Relaxed structures: Ta2C

In Ta2C, a fraction x of the C atoms was replaced by Si. Every composition used one cell of 12 atoms with 4 of these sites, and the atoms and the lattice relaxed.

Ta2C (P-3m1), relaxed in LDA (VASP):
{"group": "P-3m1", "cell": {"a": 3.084, "c": 4.9}, "sites": [["C", "1a", 0, 0, 0], ["Ta", "2d", "1/3", "2/3", 0.7468]]}

Ta2C (P-3m1), relaxed in HISS (our DFT code):
{"group": "P-3m1", "cell": {"a": 3.094, "c": 4.929}, "sites": [["C", "1a", 0, 0, 0], ["Ta", "2d", "1/3", "2/3", 0.2521]]}

Ta8SiC3 (P-3m1), relaxed in PBEsol (our DFT code):
{"group": "P-3m1", "cell": {"a": 6.361, "c": 4.988}, "sites": [["C", "3e", 0, 0.5, 0], ["Si", "1a", 0, 0, 0], ["Ta", "2d", "1/3", "2/3", 0.2427], ["Ta", "6i", 0.1771, 0.3542, 0.7336]]}

Ta8SiC3 (P-3m1), relaxed in r2SCAN+SOC (our DFT code):
{"group": "P-3m1", "cell": {"a": 6.392, "c": 5.009}, "sites": [["C", "3e", 0, 0.5, 0], ["Si", "1a", 0, 0, 0], ["Ta", "2d", "1/3", "2/3", 0.2443], ["Ta", "6i", 0.1767, 0.3534, 0.734]]}

Ta8SiC3 (P-3m1), relaxed in HSE06 (our DFT code):
{"group": "P-3m1", "cell": {"a": 6.38, "c": 5.01}, "sites": [["C", "3e", 0, 0.5, 0], ["Si", "1a", 0, 0, 0], ["Ta", "2d", "1/3", "2/3", 0.7569], ["Ta", "6i", 0.1766, 0.3532, 0.2651]]}

Ta4SiC (P2/m), relaxed in r2SCAN (our DFT code):
{"group": "P2/m", "cell": {"a": 5.07, "b": 3.247, "c": 5.806, "beta": 92.73}, "sites": [["C", "1f", 0, 0.5, 0.5], ["Si", "1a", 0, 0, 0], ["Ta", "2m", 0.2546, 0, 0.6563], ["Ta", "2n", 0.2792, 0.5, 0.219]]}

Ta4SiC (P2/m), relaxed in PBEsol (our DFT code):
{"group": "P2/m", "cell": {"a": 5.046, "b": 3.22, "c": 5.788, "beta": 92.48}, "sites": [["C", "1f", 0, 0.5, 0.5], ["Si", "1a", 0, 0, 0], ["Ta", "2m", 0.2534, 0, 0.6546], ["Ta", "2n", 0.281, 0.5, 0.2192]]}

Ta4SiC (P2/m), relaxed in LDA (VASP):
{"group": "P2/m", "cell": {"a": 5.011, "b": 3.216, "c": 5.758, "beta": 92.95}, "sites": [["C", "1f", 0, 0.5, 0.5], ["Si", "1a", 0, 0, 0], ["Ta", "2m", 0.2543, 0, 0.6555], ["Ta", "2n", 0.281, 0.5, 0.2213]]}

Ta4SiC (P2/m), relaxed in MS-PBEl (VASP):
{"group": "P2/m", "cell": {"a": 5.054, "b": 3.232, "c": 5.822, "beta": 92.81}, "sites": [["C", "1f", 0, 0.5, 0.5], ["Si", "1a", 0, 0, 0], ["Ta", "2m", 0.2541, 0, 0.6558], ["Ta", "2n", 0.2792, 0.5, 0.2228]]}

Ta4SiC (P2/m), relaxed in r2SCAN+SOC (our DFT code):
{"group": "P2/m", "cell": {"a": 5.071, "b": 3.231, "c": 5.797, "beta": 91.01}, "sites": [["C", "1f", 0, 0.5, 0.5], ["Si", "1a", 0, 0, 0], ["Ta", "2m", 0.2556, 0, 0.6513], ["Ta", "2n", 0.2809, 0.5, 0.2076]]}

Ta4SiC (P2/m), relaxed in HSE06 (our DFT code):
{"group": "P2/m", "cell": {"a": 5.077, "b": 3.235, "c": 5.794, "beta": 92.55}, "sites": [["C", "1f", 0, 0.5, 0.5], ["Si", "1a", 0, 0, 0], ["Ta", "2m", 0.2527, 0, 0.6556], ["Ta", "2n", 0.2791, 0.5, 0.2189]]}

Ta4SiC (P2/m), relaxed in HISS (our DFT code):
{"group": "P2/m", "cell": {"a": 5.074, "b": 3.212, "c": 5.767, "beta": 91.4}, "sites": [["C", "1f", 0, 0.5, 0.5], ["Si", "1a", 0, 0, 0], ["Ta", "2m", 0.2537, 0, 0.6537], ["Ta", "2n", 0.2794, 0.5, 0.2105]]}

Ta4SiC (P2/m), relaxed in rev-vdW-DF2 (CP2K):
{"group": "P2/m", "cell": {"a": 5.071, "b": 3.231, "c": 5.821, "beta": 92.0}, "sites": [["C", "1f", 0, 0.5, 0.5], ["Si", "1a", 0, 0, 0], ["Ta", "2m", 0.2537, 0, 0.6538], ["Ta", "2n", 0.2817, 0.5, 0.2167]]}

Ta8Si3C (P-3m1), relaxed in PBEsol (our DFT code):
{"group": "P-3m1", "cell": {"a": 6.645, "c": 5.136}, "sites": [["C", "1a", 0, 0, 0], ["Si", "3e", 0, 0.5, 0], ["Ta", "2d", "1/3", "2/3", 0.6899], ["Ta", "6i", 0.1537, 0.3074, 0.2796]]}

Ta8Si3C (P-3m1), relaxed in r2SCAN+SOC (our DFT code):
{"group": "P-3m1", "cell": {"a": 6.687, "c": 5.164}, "sites": [["C", "1a", 0, 0, 0], ["Si", "3e", 0, 0.5, 0], ["Ta", "2d", "1/3", "2/3", 0.3059], ["Ta", "6i", 0.1541, 0.3082, 0.7224]]}

Ta8Si3C (P-3m1), relaxed in HSE06 (our DFT code):
{"group": "P-3m1", "cell": {"a": 6.672, "c": 5.171}, "sites": [["C", "1a", 0, 0, 0], ["Si", "3e", 0, 0.5, 0], ["Ta", "2d", "1/3", "2/3", 0.3054], ["Ta", "6i", 0.1544, 0.3088, 0.7222]]}

Ta2Si (P-3m1), relaxed in r2SCAN (our DFT code):
{"group": "P-3m1", "cell": {"a": 3.336, "c": 5.449}, "sites": [["Si", "1a", 0, 0, 0], ["Ta", "2d", "1/3", "2/3", 0.3053]]}

Ta2Si (P-3m1), relaxed in MS-PBEl (VASP):
{"group": "P-3m1", "cell": {"a": 3.291, "c": 5.53}, "sites": [["Si", "1a", 0, 0, 0], ["Ta", "2d", "1/3", "2/3", 0.6889]]}

Ta2Si (P-3m1), relaxed in r2SCAN+SOC (our DFT code):
{"group": "P-3m1", "cell": {"a": 3.337, "c": 5.446}, "sites": [["Si", "1a", 0, 0, 0], ["Ta", "2d", "1/3", "2/3", 0.3045]]}

Ta2Si (P-3m1), relaxed in HSE06 (our DFT code):
{"group": "P-3m1", "cell": {"a": 3.333, "c": 5.449}, "sites": [["Si", "1a", 0, 0, 0], ["Ta", "2d", "1/3", "2/3", 0.6957]]}
